Relaxed structures: CeNi2GaAs

Films of CeNi2GaAs with (100) faces were cut to different thicknesses. Each has the bulk's composition, and bare surfaces. Indices refer to the conventional cell of the ordered crystal (I4mm). The in-plane lattice was held at the bulk's, and all atoms relaxed.

The (100) surface of CeNi2GaAs (I4mm), 4.1 Å film, relaxed in PBEsol:
10
Lattice="9.6981 0 0 0 4.0668 0 0 0 15.0335" pbc="T T F"
As 8.468 2.033 5.946
Ga 1.428 2.033 6.334
Ni 7.474 0 6.537
Ce 4.64 2.033 7.057
Ni 2.236 0 7.152
Ni 7.085 2.033 7.881
Ce 9.489 0 7.976
Ni 2.625 2.033 8.497
Ga 6.277 0 8.7
As 3.619 0 9.087

The (100) surface of CeNi2GaAs (I4mm), 6.1 Å film, relaxed in PBEsol:
15
Lattice="9.6981 0 0 0 4.0668 0 0 0 17.067" pbc="T T F"
Ga 1.292 2.033 6.319
As 8.356 2.033 6.361
Ce 4.754 2.033 6.557
Ni 2.365 0 6.737
Ni 7.401 0 6.705
As 3.674 0 8.533
Ga 6.091 0 8.533
Ce 9.697 0 8.533
Ni 2.444 2.033 8.533
Ni 7.342 2.033 8.533
Ni 2.365 0 10.33
Ni 7.401 0 10.362
Ce 4.754 2.033 10.51
Ga 1.292 2.033 10.748
As 8.356 2.033 10.706

The (100) surface of CeNi2GaAs (I4mm), 8.1 Å film, relaxed in PBEsol:
20
Lattice="9.6981 0 0 0 4.0668 0 0 0 19.1005" pbc="T T F"
Ga 1.374 2.033 6.209
As 8.225 2.033 6.249
Ni 7.215 0 6.741
Ce 4.918 2.033 6.702
Ni 2.367 0 6.792
Ce 9.678 0 8.241
Ni 2.532 2.033 8.338
Ni 7.262 2.033 8.381
As 3.641 0 8.719
Ga 6.128 0 8.791
Ga 1.279 2.033 10.31
As 8.49 2.033 10.381
Ni 2.413 0 10.72
Ni 7.381 0 10.763
Ce 4.829 2.033 10.859
Ni 7.216 2.033 12.308
Ce 0.069 0 12.399
Ni 2.366 2.033 12.359
As 3.376 0 12.851
Ga 6.223 0 12.892
